Relaxed structures: ZrTiO4

Hydrostatic pressure was applied to ZrTiO4. The atoms and the lattice relaxed at each pressure.

ZrTiO4 (P21/m), unstable to distortion according to a learned potential, relaxed in r2SCAN (VASP) (doubtful: the cell's symmetry or starting geometry may have kept it from a lower structure):
{"group": "P2_1/m", "cell": {"a": 6.222, "b": 3.641, "c": 6.701, "beta": 114.95}, "sites": [["O", "2e", 0.0777, 0.25, 0.3851], ["O", "2e", 0.1425, 0.25, 0.9818], ["O", "2e", 0.3929, 0.75, 0.804], ["O", "2e", 0.4341, 0.75, 0.3445], ["Ti", "2e", 0.3176, 0.25, 0.2657], ["Zr", "2e", 0.2306, 0.25, 0.7262]]}

ZrTiO4 (P21/m), at 3 GPa, relaxed in r2SCAN (VASP) (doubtful: the cell's symmetry or starting geometry may have kept it from a lower structure):
{"group": "P2_1/m", "cell": {"a": 6.247, "b": 3.665, "c": 6.399, "beta": 117.21}, "sites": [["O", "2e", 0.0807, 0.25, 0.6568], ["O", "2e", 0.1492, 0.75, 0.0394], ["O", "2e", 0.3166, 0.25, 0.3901], ["O", "2e", 0.4074, 0.75, 0.8296], ["Ti", "2e", 0.0264, 0.75, 0.7294], ["Zr", "2e", 0.4994, 0.75, 0.2478]]}

ZrTiO4 (P21/m), at 3 GPa, relaxed in PBEsol (Quantum ESPRESSO) (doubtful: the cell's symmetry or starting geometry may have kept it from a lower structure):
{"group": "P2_1/m", "cell": {"a": 6.201, "b": 3.652, "c": 6.363, "beta": 117.15}, "sites": [["O", "2e", 0.0826, 0.25, 0.6575], ["O", "2e", 0.1481, 0.75, 0.0406], ["O", "2e", 0.3173, 0.25, 0.389], ["O", "2e", 0.4078, 0.75, 0.8311], ["Ti", "2e", 0.0274, 0.75, 0.7304], ["Zr", "2e", 0.4997, 0.25, 0.7515]]}

ZrTiO4 (P21/m), at 9 GPa, relaxed in r2SCAN (VASP):
{"group": "P2_1/m", "cell": {"a": 5.608, "b": 3.328, "c": 7.102, "beta": 110.28}, "sites": [["O", "2e", 0.072, 0.25, 0.6757], ["O", "2e", 0.1608, 0.75, 0.091], ["O", "2e", 0.3303, 0.25, 0.3907], ["O", "2e", 0.3937, 0.75, 0.8397], ["Ti", "2e", 0.0295, 0.75, 0.8062], ["Zr", "2e", 0.462, 0.25, 0.702]]}

ZrTiO4 (P21/m), at 9 GPa, relaxed in PBEsol (Quantum ESPRESSO):
{"group": "P2_1/m", "cell": {"a": 5.545, "b": 3.296, "c": 7.112, "beta": 109.92}, "sites": [["O", "2e", 0.0713, 0.25, 0.6741], ["O", "2e", 0.1601, 0.75, 0.0922], ["O", "2e", 0.3307, 0.25, 0.3903], ["O", "2e", 0.3949, 0.75, 0.842], ["Ti", "2e", 0.031, 0.75, 0.8083], ["Zr", "2e", 0.4609, 0.25, 0.6998]]}
